Relaxed structures: Mg4GeSiO8

In Mg4GeSiO8, one Mg atom in 8 (site 2 of 2) was replaced by Li, Sn or Sb. All runs used one cell of 28 atoms, in which the atoms and the lattice relaxed.

Li substituting for Mg (site 2 of 2) in Mg4GeSiO8 (P3m1), 1 in 8, spin-polarized, relaxed in PBE (VASP):
28
Lattice="6.1013 0 0 -3.0507 5.2839 0 0 0 9.8243" pbc="T T T"
Si 3.051 1.761 0.366
O 1.743 1.006 1.086
O 4.358 1.006 1.086
O 3.051 3.271 1.086
O 0 3.523 1.427
Mg 3.051 0.02 2.465
Mg 1.542 2.632 2.465
Mg 4.559 2.632 2.465
O 3.051 1.761 3.615
O 0 1.956 3.743
O -1.357 4.306 3.743
O 1.357 4.306 3.743
Ge 0 3.523 4.617
Li 0 0 4.854
Si 3.051 1.761 5.255
O 1.767 1.02 6.007
O 4.334 1.02 6.007
O 3.051 3.243 6.007
O 0 3.523 6.362
Mg 3.051 0.024 7.396
Mg 1.546 2.63 7.396
Mg 4.555 2.63 7.396
O 3.051 1.761 8.547
O 0 1.92 8.675
O -1.388 4.324 8.675
O 1.388 4.324 8.675
Ge 0 3.523 9.509
Mg 0 0 9.779

Sn substituting for Mg (site 2 of 2) in Mg4GeSiO8 (P3m1), 1 in 8, relaxed in PBE (VASP):
28
Lattice="6.2678 0 0 -3.1339 5.4281 0 0 0 9.8264" pbc="T T T"
Si 3.134 1.809 0.382
O 1.82 1.051 1.099
O 4.447 1.051 1.099
O 3.134 3.326 1.099
O 0 3.619 1.393
Mg 3.134 0.015 2.434
Mg 1.58 2.707 2.434
Mg 4.688 2.707 2.434
O 3.134 1.809 3.683
O 0 2.059 3.662
O -1.35 4.398 3.662
O 1.35 4.398 3.662
Ge 0 3.619 4.554
Sn 0 0 4.918
Si 3.134 1.809 5.331
O 1.86 1.074 6.104
O 4.407 1.074 6.104
O 3.134 3.28 6.104
O 0 3.619 6.31
Mg 3.134 0.027 7.407
Mg 1.59 2.701 7.407
Mg 4.678 2.701 7.407
O 3.134 1.809 8.573
O 0 2.002 8.664
O -1.4 4.427 8.664
O 1.401 4.427 8.664
Ge 0 3.619 9.485
Mg 0 0 9.74

Sb substituting for Mg (site 2 of 2) in Mg4GeSiO8 (P3m1), 1 in 8, relaxed in PBE (VASP):
28
Lattice="6.2107 0 0 -3.1053 5.3786 0 0 0 9.8758" pbc="T T T"
Si 3.105 1.793 0.367
O 1.798 1.038 1.094
O 4.412 1.038 1.094
O 3.105 3.302 1.094
O 0 3.586 1.433
Mg 3.105 0.022 2.436
Mg 1.572 2.678 2.436
Mg 4.639 2.678 2.436
O 3.105 1.793 3.684
O 0 1.939 3.664
O -1.426 4.409 3.664
O 1.426 4.409 3.664
Ge 0 3.586 4.66
Sb 0 0 4.764
Si 3.105 1.793 5.332
O 1.825 1.054 6.091
O 4.385 1.054 6.091
O 3.105 3.271 6.091
O 0 3.586 6.479
Mg 3.105 0.02 7.462
Mg 1.57 2.679 7.462
Mg 4.64 2.679 7.462
O 3.105 1.793 8.6
O 0 1.965 8.751
O -1.404 4.396 8.751
O 1.404 4.396 8.751
Ge 0 3.586 9.561
Mg 0 0 9.822
